Relaxed structures: SrNbIr

Films of SrNbIr with (100) faces were cut to different thicknesses. Each has the bulk's composition, and bare surfaces. Indices refer to the conventional cell of the ordered crystal (P4/nmm). The in-plane lattice was held at the bulk's, and all atoms relaxed.

SrNbIr (P4/nmm), relaxed in r2SCAN+D3(BJ):
{"group": "P4/nmm", "origin": 2, "cell": {"a": 4.55, "c": 7.207}, "sites": [["Ir", "2c", 0.25, 0.25, 0.1649], ["Nb", "2a", 0.25, 0.75, 0], ["Sr", "2c", 0.25, 0.25, 0.6413]]}

The (100) surface of SrNbIr (P4/nmm), 4.5 Å film, relaxed in r2SCAN:
6
Lattice="4.5616 0 0 0 7.337 0 0 0 15.2661" pbc="T T F"
Sr 2.281 3.149 6.059
Nb 0 6.667 6.756
Ir 2.281 5.818 7.604
Ir 0 1.519 7.662
Nb 2.281 0.67 8.51
Sr 0 4.188 9.207

The (100) surface of SrNbIr (P4/nmm), 4.5 Å film, relaxed in PBEsol:
6
Lattice="4.5318 0 0 0 7.2295 0 0 0 15.2661" pbc="T T F"
Sr 2.266 3.084 6.061
Nb 0 6.538 6.765
Ir 0 1.523 7.635
Ir 2.266 5.707 7.631
Nb 2.266 0.691 8.501
Sr 0 4.146 9.205

The (100) surface of SrNbIr (P4/nmm), 4.5 Å film, relaxed in r2SCAN+D3(BJ):
6
Lattice="4.5504 0 0 0 7.207 0 0 0 15.2661" pbc="T T F"
Sr 2.275 3.081 6.02
Nb 0 6.533 6.749
Ir 2.275 5.691 7.615
Ir 0 1.516 7.651
Nb 2.275 0.674 8.517
Sr 0 4.126 9.246

The (100) surface of SrNbIr (P4/nmm), 6.8 Å film, relaxed in r2SCAN:
9
Lattice="4.5616 0 0 0 7.337 0 0 0 17.5321" pbc="T T F"
Sr 2.281 2.617 6.295
Nb 0 7.328 6.561
Ir 2.281 6.147 6.674
Nb 2.281 0.027 8.766
Ir 0 1.176 8.766
Sr 0 4.702 8.766
Ir 2.281 6.147 10.858
Nb 0 7.328 10.971
Sr 2.281 2.617 11.237

The (100) surface of SrNbIr (P4/nmm), 6.8 Å film, relaxed in PBEsol:
9
Lattice="4.5318 0 0 0 7.2295 0 0 0 17.5321" pbc="T T F"
Sr 2.266 2.584 6.344
Nb 0 7.212 6.566
Ir 2.266 6.042 6.685
Nb 2.266 0.03 8.766
Ir 0 1.173 8.766
Sr 0 4.651 8.766
Ir 2.266 6.042 10.847
Nb 0 7.212 10.966
Sr 2.266 2.584 11.188

The (100) surface of SrNbIr (P4/nmm), 6.8 Å film, relaxed in r2SCAN+D3(BJ):
9
Lattice="4.5504 0 0 0 7.207 0 0 0 17.5321" pbc="T T F"
Sr 2.275 2.591 6.253
Nb 0 7.197 6.556
Ir 2.275 6.023 6.673
Nb 2.275 0.033 8.766
Ir 0 1.172 8.766
Sr 0 4.587 8.766
Ir 2.275 6.023 10.859
Nb 0 7.197 10.976
Sr 2.275 2.591 11.279

The (100) surface of SrNbIr (P4/nmm), 9.1 Å film, relaxed in r2SCAN:
12
Lattice="4.5616 0 0 0 7.337 0 0 0 19.7982" pbc="T T F"
Sr 2.281 2.512 6.31
Nb 0 7.157 6.554
Ir 2.281 6.008 6.746
Ir 0 1.15 8.673
Sr 0 4.647 8.75
Nb 2.281 7.304 8.78
Nb 0 0.033 11.018
Sr 2.281 2.69 11.048
Ir 2.281 6.187 11.125
Ir 0 1.329 13.052
Nb 2.281 0.18 13.245
Sr 0 4.825 13.488

The (100) surface of SrNbIr (P4/nmm), 9.1 Å film, relaxed in PBEsol:
12
Lattice="4.5318 0 0 0 7.2295 0 0 0 19.7982" pbc="T T F"
Sr 2.266 2.466 6.359
Nb 0 7.017 6.567
Ir 2.266 5.873 6.77
Ir 0 1.13 8.671
Sr 0 4.574 8.77
Nb 2.266 7.184 8.788
Nb 0 0.045 11.01
Sr 2.266 2.656 11.029
Ir 2.266 6.099 11.128
Ir 0 1.357 13.028
Nb 2.266 0.212 13.231
Sr 0 4.763 13.439

The (100) surface of SrNbIr (P4/nmm), 9.1 Å film, relaxed in r2SCAN+D3(BJ):
12
Lattice="4.5504 0 0 0 7.207 0 0 0 19.7982" pbc="T T F"
Sr 2.275 2.485 6.277
Nb 0 7.018 6.546
Ir 2.275 5.873 6.747
Ir 0 1.139 8.67
Sr 0 4.533 8.749
Nb 2.275 7.172 8.781
Nb 0 0.035 11.017
Sr 2.275 2.674 11.049
Ir 2.275 6.068 11.128
Ir 0 1.334 13.051
Nb 2.275 0.189 13.252
Sr 0 4.722 13.521

The (100) surface of SrNbIr (P4/nmm), 11.3 Å film, relaxed in r2SCAN:
15
Lattice="4.5616 0 0 0 7.337 0 0 0 22.0643" pbc="T T F"
Sr 2.281 2.558 6.26
Nb 0 7.294 6.56
Ir 2.281 6.139 6.703
Ir 0 1.212 8.735
Sr 0 4.705 8.695
Nb 2.281 0.043 8.768
Nb 0 0.037 11.032
Sr 2.281 2.662 11.032
Ir 2.281 6.163 11.032
Nb 2.281 0.043 13.296
Ir 0 1.212 13.329
Sr 0 4.705 13.369
Ir 2.281 6.139 15.361
Nb 0 7.294 15.504
Sr 2.281 2.558 15.805

The (100) surface of SrNbIr (P4/nmm), 11.3 Å film, relaxed in PBEsol:
15
Lattice="4.5318 0 0 0 7.2295 0 0 0 22.0643" pbc="T T F"
Sr 2.266 2.528 6.319
Nb 0 7.174 6.583
Ir 2.266 6.025 6.728
Ir 0 1.208 8.745
Sr 0 4.646 8.721
Nb 2.266 0.043 8.78
Nb 0 0.044 11.032
Sr 2.266 2.63 11.032
Ir 2.266 6.069 11.032
Nb 2.266 0.043 13.284
Ir 0 1.208 13.319
Sr 0 4.646 13.343
Ir 2.266 6.025 15.336
Nb 0 7.174 15.481
Sr 2.266 2.528 15.745

The (100) surface of SrNbIr (P4/nmm), 11.3 Å film, relaxed in r2SCAN+D3(BJ):
15
Lattice="4.5504 0 0 0 7.207 0 0 0 22.0643" pbc="T T F"
Sr 2.275 2.543 6.236
Nb 0 7.157 6.553
Ir 2.275 6.005 6.705
Ir 0 1.206 8.733
Sr 0 4.597 8.703
Nb 2.275 0.042 8.767
Nb 0 0.043 11.032
Sr 2.275 2.64 11.032
Ir 2.275 6.043 11.032
Nb 2.275 0.042 13.297
Ir 0 1.206 13.331
Sr 0 4.597 13.361
Ir 2.275 6.005 15.36
Nb 0 7.157 15.511
Sr 2.275 2.543 15.828
